Computed properties of Ca2GeSiN4 (I-4)

The starting structure is a calculated one from the Open Quantum Materials Database.

The geometry is from r2SCAN (our DFT code, 500 eV cutoff) under symmetry constraints. Single-point runs followed with the hybrid HSE06 (our DFT code) and LDA+SOC (VASP). Values from PBEsol (our DFT code) follow a separate relaxation.

Computing times, on virtual CPUs of a shared AMD EPYC server
Method | k-points | One run
r2SCAN (our DFT code) | 7×7×7 | 54 s on 1 CPU
PBEsol (our DFT code) | 7×7×7 | 26 s on 1 CPU
LDA+SOC (VASP) | 7×7×7 | not given
r2SCAN+D3(BJ) (our DFT code) | 7×7×7 | 28 s on 1 CPU
TASK (GPAW) | 7×7×7 | not given
B3PW91 (VASP) | 4×4×4 | not given
HSE06 (our DFT code) | 4×4×4 | 49 s on 1 CPU
RPA@r2SCAN (VASP) | n/a | not given
HSE06+BSE (VASP) | 6×6×6 | not given
One run is the wall time to compute the 8-atom cell from scratch, at fixed geometry with those k-points, plus any analysis of its bands, orbitals and charges, which differs between methods. The time of a method with +BSE in its name includes its semilocal bands and screening, but not the run whose gap it borrows. The RPA's time for a cell covers about twenty starts of its program, on the primitive cell and several k-meshes, which count as one run.

Property | Method and value
Band gap (eV) | r2SCAN gives 4.31, HSE06 gives 5.01, PBEsol gives 3.66, LDA+SOC gives 3.69
Formation energy (eV/atom) | r2SCAN gives −1.113, PBEsol gives −1.053
Volume per atom (Å³) | r2SCAN gives 12.54, PBEsol gives 12.43
Mean static permittivity | r2SCAN gives 14.6, PBEsol gives 15.2
Bulk modulus (GPa) | PBEsol gives 131
Harmonic-mean electron mass (m_e) | r2SCAN gives 0.360, PBEsol gives 0.350

In r2SCAN the gap is direct; the valence edge is mainly N p; the conduction edge is mainly Ca s and N s. TASK in the program GPAW disagrees on the harmonic-mean electron mass, giving 1.709 m_e. Excitons were added by the Bethe-Salpeter equation (HSE06+BSE, in VASP), on r2SCAN bands moved rigidly to the gap of HSE06. The equation's k-mesh and limited bands can put its refractive index 5% off, or 10% near the absorption edge. HSE06's gap is often 1 to 3 eV too narrow in a wide-gap crystal, and about 1 eV in a thin film, which puts the excitons too low by as much, and an index up to 15% too high. In HSE06+BSE, the mean refractive index at 589 nm is 2.35. The cohesive energies that follow leave out zero-point motion and spin-orbit coupling. Auxiliary-field quantum Monte Carlo (AFQMC, in our DFT code with VASP) gives a cohesive energy of 5.07 ± 0.07 eV/atom at the r2SCAN geometry, while PBEsol gives 5.43, r2SCAN gives 5.08, Hartree-Fock gives 2.91 and the RPA on Hartree-Fock's orbitals gives 4.64.

At 0 K, r2SCAN finds no imaginary vibration at the zone centre, though the machine-learned potential MACE-MPA-0+D3(BJ) finds it unstable, with imaginary vibration in a supercell of 64 atoms (down to 75i cm⁻¹). The RPA's numerical error is about 5 meV per atom in a crystal with a clear gap and 15 in one without, or at times three times that, so it doesn't resolve smaller differences. In RPA@r2SCAN (VASP), at the r2SCAN geometry, this crystal's formation energy from the elements is −1.033 eV/atom.

{"space_group": "I-4 (No. 82)", "abc_angstrom": [5.328, 5.328, 7.066], "angles": [90, 90, 90], "sites": [["N", "8g", 0.2401, 0.3409, 0.1295], ["Si", "2c", 0, 0.5, 0.25], ["Ca", "2a", 0, 0, 0], ["Ca", "2d", 0.5, 0, 0.25], ["Ge", "2b", 0, 0, 0.5]]}

Ca has 4 N at 2.40 to 2.44 Å; Si has 4 N at 1.76 Å; Ge has 4 N at 1.86 Å.